Relaxed structures: SnGeSSe

Sheets with different numbers of (001) layers were taken from layered SnGeSSe, stacked as in the bulk. Indices refer to the conventional cell of the ordered crystal (Pmc21). Each sheet stands free in vacuum, and its atoms and in-plane lattice relaxed.

A sheet of SnGeSSe (Pmc21), 4 layers, relaxed in rev-vdW-DF2 (VASP):
16
Lattice="3.9189 0 0 0 4.4985 0 0 0 32.4678" pbc="T T F"
Sn 0 0.747 6.62
Se 1.959 3.293 6.946
S 0 1.153 9.203
Ge 1.959 2.719 9.472
Sn 0 3.822 12.053
Se 1.959 1.242 12.431
S 0 3.379 14.677
Ge 1.959 1.837 14.975
Sn 0 0.682 17.527
Se 1.959 3.263 17.913
S 0 1.122 20.152
Ge 1.959 2.66 20.453
Sn 0 3.77 23.029
Se 1.959 1.208 23.369
S 0 3.33 25.635
Ge 1.959 1.761 25.878
